Relaxed structures: RuAsSe

Biaxial strain was applied to RuAsSe in the (001) plane. Positive strain is tensile. Indices refer to the conventional cell of the ordered crystal (P21). The atoms and the rest of the lattice relaxed, so that the only stress is the imposed one.

RuAsSe (P21), relaxed in HSE06 (VASP):
{"group": "P2_1", "cell": {"a": 6.059, "b": 6.056, "c": 6.145, "beta": 112.94}, "sites": [["As", "2a", 0.1564, 0.6392, 0.0718], ["As", "2a", 0.3491, 0.1328, 0.3752], ["Ru", "2a", 0.2235, 0.5006, 0.4569], ["Ru", "2a", 0.2251, 0.9994, 0.9574], ["Se", "2a", 0.161, 0.8762, 0.5655], ["Se", "2a", 0.3452, 0.3826, 0.8788]]}

RuAsSe (P21), relaxed in PBEsol (VASP):
{"group": "P2_1", "cell": {"a": 6.076, "b": 6.051, "c": 6.167, "beta": 113.25}, "sites": [["As", "2a", 0.1548, 0.6416, 0.0722], ["As", "2a", 0.3513, 0.1359, 0.3728], ["Ru", "2a", 0.2237, 0.5002, 0.4567], ["Ru", "2a", 0.2263, 0.0004, 0.9567], ["Se", "2a", 0.1607, 0.8739, 0.5652], ["Se", "2a", 0.3465, 0.3791, 0.8774]]}

RuAsSe (P21), relaxed in r2SCAN-L (VASP):
{"group": "P2_1", "cell": {"a": 6.16, "b": 6.126, "c": 6.239, "beta": 113.1}, "sites": [["As", "2a", 0.1553, 0.6406, 0.0741], ["As", "2a", 0.3505, 0.1342, 0.3758], ["Ru", "2a", 0.2244, 0.9992, 0.9595], ["Ru", "2a", 0.2247, 0.5002, 0.4569], ["Se", "2a", 0.1603, 0.8755, 0.5672], ["Se", "2a", 0.3461, 0.3813, 0.8803]]}

RuAsSe (P21), +1% biaxial strain in the (001) plane, relaxed in HSE06 (VASP):
{"group": "P2_1", "cell": {"a": 6.12, "b": 6.117, "c": 6.131, "beta": 113.29}, "sites": [["As", "2a", 0.1552, 0.6397, 0.0714], ["As", "2a", 0.35, 0.1327, 0.3779], ["Ru", "2a", 0.223, 0.5005, 0.4579], ["Ru", "2a", 0.2238, 0.9991, 0.9584], ["Se", "2a", 0.1596, 0.8758, 0.5649], ["Se", "2a", 0.3466, 0.3831, 0.8818]]}

RuAsSe (P21), +1% biaxial strain in the (001) plane, relaxed in PBEsol (VASP):
{"group": "P2_1", "cell": {"a": 6.136, "b": 6.111, "c": 6.152, "beta": 113.62}, "sites": [["As", "2a", 0.1535, 0.6424, 0.0719], ["As", "2a", 0.3525, 0.136, 0.3756], ["Ru", "2a", 0.2233, 0.5, 0.4577], ["Ru", "2a", 0.2252, 0.0001, 0.9579], ["Se", "2a", 0.1593, 0.8732, 0.5647], ["Se", "2a", 0.3479, 0.3792, 0.8804]]}

RuAsSe (P21), +1% biaxial strain in the (001) plane, relaxed in r2SCAN (VASP):
{"group": "P2_1", "cell": {"a": 6.182, "b": 6.151, "c": 6.188, "beta": 113.33}, "sites": [["As", "2a", 0.1541, 0.641, 0.0732], ["As", "2a", 0.3512, 0.1341, 0.3779], ["Ru", "2a", 0.2234, 0.9986, 0.96], ["Ru", "2a", 0.224, 0.5005, 0.4579], ["Se", "2a", 0.1588, 0.8751, 0.5665], ["Se", "2a", 0.3477, 0.3817, 0.8825]]}

RuAsSe (P21), +1% biaxial strain in the (001) plane, relaxed in r2SCAN-L (VASP):
{"group": "P2_1", "cell": {"a": 6.222, "b": 6.188, "c": 6.225, "beta": 113.45}, "sites": [["As", "2a", 0.1541, 0.6412, 0.0736], ["As", "2a", 0.3516, 0.1342, 0.3782], ["Ru", "2a", 0.2231, 0.9988, 0.9605], ["Ru", "2a", 0.2244, 0.5, 0.4578], ["Se", "2a", 0.1589, 0.875, 0.5666], ["Se", "2a", 0.3477, 0.3816, 0.883]]}

RuAsSe (P21), +2% biaxial strain in the (001) plane, relaxed in HSE06 (VASP):
{"group": "P2_1", "cell": {"a": 6.118, "b": 6.177, "c": 6.181, "beta": 113.61}, "sites": [["As", "2a", 0.071, 0.8599, 0.1542], ["As", "2a", 0.3803, 0.3674, 0.3509], ["Ru", "2a", 0.0406, 0.0014, 0.7775], ["Ru", "2a", 0.4587, 0.9996, 0.2225], ["Se", "2a", 0.1154, 0.6164, 0.6519], ["Se", "2a", 0.4356, 0.1244, 0.8418]]}

RuAsSe (P21), +2% biaxial strain in the (001) plane, relaxed in PBEsol (VASP):
{"group": "P2_1", "cell": {"a": 6.139, "b": 6.172, "c": 6.197, "beta": 113.99}, "sites": [["As", "2a", 0.0716, 0.857, 0.1523], ["As", "2a", 0.3781, 0.3639, 0.3536], ["Ru", "2a", 0.041, 0.0004, 0.776], ["Ru", "2a", 0.4587, 0.0001, 0.2229], ["Se", "2a", 0.1167, 0.6204, 0.6506], ["Se", "2a", 0.4357, 0.1273, 0.8421]]}

RuAsSe (P21), +2% biaxial strain in the (001) plane, relaxed in r2SCAN (VASP):
{"group": "P2_1", "cell": {"a": 6.176, "b": 6.211, "c": 6.243, "beta": 113.68}, "sites": [["As", "2a", 0.073, 0.8584, 0.1531], ["As", "2a", 0.3801, 0.3661, 0.3521], ["Ru", "2a", 0.039, 0.0019, 0.778], ["Ru", "2a", 0.4587, 0.9997, 0.2236], ["Se", "2a", 0.115, 0.6177, 0.6508], ["Se", "2a", 0.4339, 0.1253, 0.8426]]}

RuAsSe (P21), +2% biaxial strain in the (001) plane, relaxed in r2SCAN-L (VASP):
{"group": "P2_1", "cell": {"a": 6.212, "b": 6.249, "c": 6.283, "beta": 113.8}, "sites": [["As", "2a", 0.0733, 0.8582, 0.153], ["As", "2a", 0.3803, 0.3658, 0.3526], ["Ru", "2a", 0.0386, 0.0017, 0.7783], ["Ru", "2a", 0.4587, 0.0002, 0.224], ["Se", "2a", 0.1144, 0.6178, 0.6507], ["Se", "2a", 0.4339, 0.1253, 0.8426]]}

RuAsSe (P21), +3% biaxial strain in the (001) plane, relaxed in HSE06 (VASP):
{"group": "P2_1", "cell": {"a": 6.107, "b": 6.238, "c": 6.241, "beta": 113.94}, "sites": [["As", "2a", 0.0709, 0.8595, 0.1533], ["As", "2a", 0.3825, 0.3678, 0.3516], ["Ru", "2a", 0.0396, 0.002, 0.7789], ["Ru", "2a", 0.4595, 0.9997, 0.2221], ["Se", "2a", 0.1127, 0.6156, 0.6505], ["Se", "2a", 0.436, 0.1246, 0.8431]]}

RuAsSe (P21), +3% biaxial strain in the (001) plane, relaxed in PBEsol (VASP):
{"group": "P2_1", "cell": {"a": 6.127, "b": 6.232, "c": 6.258, "beta": 114.37}, "sites": [["As", "2a", 0.0714, 0.8563, 0.1512], ["As", "2a", 0.3804, 0.364, 0.3547], ["Ru", "2a", 0.04, 0.001, 0.7773], ["Ru", "2a", 0.4595, 0.0001, 0.2226], ["Se", "2a", 0.1141, 0.62, 0.649], ["Se", "2a", 0.4362, 0.1277, 0.8435]]}

RuAsSe (P21), +3% biaxial strain in the (001) plane, relaxed in r2SCAN (VASP):
{"group": "P2_1", "cell": {"a": 6.165, "b": 6.272, "c": 6.304, "beta": 114.02}, "sites": [["As", "2a", 0.0729, 0.8578, 0.1521], ["As", "2a", 0.382, 0.3664, 0.3529], ["Ru", "2a", 0.038, 0.0026, 0.7795], ["Ru", "2a", 0.4594, 0.9999, 0.2232], ["Se", "2a", 0.1126, 0.6168, 0.6493], ["Se", "2a", 0.4343, 0.1256, 0.8439]]}

RuAsSe (P21), +3% biaxial strain in the (001) plane, relaxed in r2SCAN-L (VASP):
{"group": "P2_1", "cell": {"a": 6.2, "b": 6.31, "c": 6.345, "beta": 114.14}, "sites": [["As", "2a", 0.0731, 0.8577, 0.152], ["As", "2a", 0.3823, 0.366, 0.3534], ["Ru", "2a", 0.0377, 0.0024, 0.7798], ["Ru", "2a", 0.4594, 0.0003, 0.2236], ["Se", "2a", 0.112, 0.617, 0.6491], ["Se", "2a", 0.4343, 0.1256, 0.8439]]}

RuAsSe (P21), +3% biaxial strain in the (001) plane, other dimensions held, relaxed in HSE06 (VASP):
{"group": "P2_1", "cell": {"a": 6.173, "b": 6.238, "c": 6.241, "beta": 113.56}, "sites": [["As", "2a", 0.0722, 0.8599, 0.1537], ["As", "2a", 0.3804, 0.3681, 0.3507], ["Ru", "2a", 0.0401, 0.0023, 0.7785], ["Ru", "2a", 0.4586, 0.9995, 0.2223], ["Se", "2a", 0.1154, 0.6152, 0.6516], ["Se", "2a", 0.4345, 0.1241, 0.8427]]}

RuAsSe (P21), +3% biaxial strain in the (001) plane, other dimensions held, relaxed in PBEsol (VASP):
{"group": "P2_1", "cell": {"a": 6.196, "b": 6.232, "c": 6.258, "beta": 113.87}, "sites": [["As", "2a", 0.0732, 0.8565, 0.1515], ["As", "2a", 0.3778, 0.3643, 0.3538], ["Ru", "2a", 0.0405, 0.0013, 0.7769], ["Ru", "2a", 0.4586, 0, 0.2228], ["Se", "2a", 0.1171, 0.6197, 0.65], ["Se", "2a", 0.4343, 0.1273, 0.8431]]}

RuAsSe (P21), +3% biaxial strain in the (001) plane, other dimensions held, relaxed in r2SCAN (VASP):
{"group": "P2_1", "cell": {"a": 6.231, "b": 6.272, "c": 6.304, "beta": 113.6}, "sites": [["As", "2a", 0.0744, 0.858, 0.1523], ["As", "2a", 0.38, 0.3665, 0.3521], ["Ru", "2a", 0.0384, 0.0029, 0.7791], ["Ru", "2a", 0.4585, 0.9998, 0.2234], ["Se", "2a", 0.1152, 0.6166, 0.6503], ["Se", "2a", 0.4326, 0.1252, 0.8435]]}

RuAsSe (P21), +3% biaxial strain in the (001) plane, other dimensions held, relaxed in r2SCAN-L (VASP):
{"group": "P2_1", "cell": {"a": 6.269, "b": 6.31, "c": 6.345, "beta": 113.72}, "sites": [["As", "2a", 0.0747, 0.8579, 0.1522], ["As", "2a", 0.3801, 0.3662, 0.3526], ["Ru", "2a", 0.038, 0.0027, 0.7793], ["Ru", "2a", 0.4584, 0.0003, 0.2238], ["Se", "2a", 0.1148, 0.6169, 0.6502], ["Se", "2a", 0.4326, 0.1252, 0.8435]]}
